Relaxed structures: InBiS2

In InBiS2, every S atom was replaced by O, Se or Te. Each began in the structure of InBiS2, and the atoms and the lattice relaxed within its symmetry.

InBiS2 (C2/c), unstable to distortion according to a learned potential, relaxed in PBEsol (VASP):
{"group": "C2/c", "cell": {"a": 17.004, "b": 3.617, "c": 6.652, "beta": 104.92}, "sites": [["Bi", "4a", 0, 0, 0], ["In", "4d", 0.25, 0.25, 0.5], ["S", "8f", 0.1609, 0.2338, 0.1122]]}

InBiO2 (C2/c), unstable to distortion according to a learned potential, relaxed in PBEsol (VASP):
{"group": "C2/c", "cell": {"a": 14.298, "b": 3.221, "c": 6.041, "beta": 107.95}, "sites": [["Bi", "4a", 0, 0, 0], ["In", "4c", 0.25, 0.25, 0], ["O", "8f", 0.1698, 0.226, 0.6117]]}

InBiSe2 (C2/c), unstable to distortion according to a learned potential, relaxed in r2SCAN (VASP):
{"group": "C2/c", "cell": {"a": 17.885, "b": 3.816, "c": 6.915, "beta": 104.6}, "sites": [["Bi", "4a", 0, 0, 0], ["In", "4c", 0.25, 0.25, 0], ["Se", "8f", 0.1601, 0.2318, 0.611]]}

InBiSe2 (C2/c), unstable to distortion according to a learned potential, relaxed in PBEsol (VASP):
{"group": "C2/c", "cell": {"a": 17.762, "b": 3.769, "c": 6.854, "beta": 104.45}, "sites": [["Bi", "4a", 0, 0, 0], ["In", "4d", 0.25, 0.25, 0.5], ["Se", "8f", 0.1591, 0.2356, 0.112]]}

InBiTe2 (C2/c), unstable to distortion according to a learned potential, relaxed in PBEsol (VASP):
{"group": "C2/c", "cell": {"a": 18.95, "b": 3.991, "c": 7.212, "beta": 102.84}, "sites": [["Bi", "4a", 0, 0, 0], ["In", "4d", 0.25, 0.25, 0.5], ["Te", "8f", 0.156, 0.2392, 0.1159]]}

InBiSe2 (C2/c), held on the lattice of InBiS2, relaxed in r2SCAN (VASP):
{"group": "C2/c", "cell": {"a": 17.135, "b": 3.657, "c": 6.702, "beta": 105.0}, "sites": [["Bi", "4a", 0, 0, 0], ["In", "4c", 0.25, 0.25, 0], ["Se", "8f", 0.1576, 0.2502, 0.6121]]}

InBiSe2 (C2/c), held on the lattice of InBiS2, relaxed in PBEsol (VASP):
{"group": "C2/c", "cell": {"a": 17.003, "b": 3.617, "c": 6.652, "beta": 104.91}, "sites": [["Bi", "4a", 0, 0, 0], ["In", "4c", 0.25, 0.25, 0], ["Se", "8f", 0.1566, 0.2557, 0.6136]]}
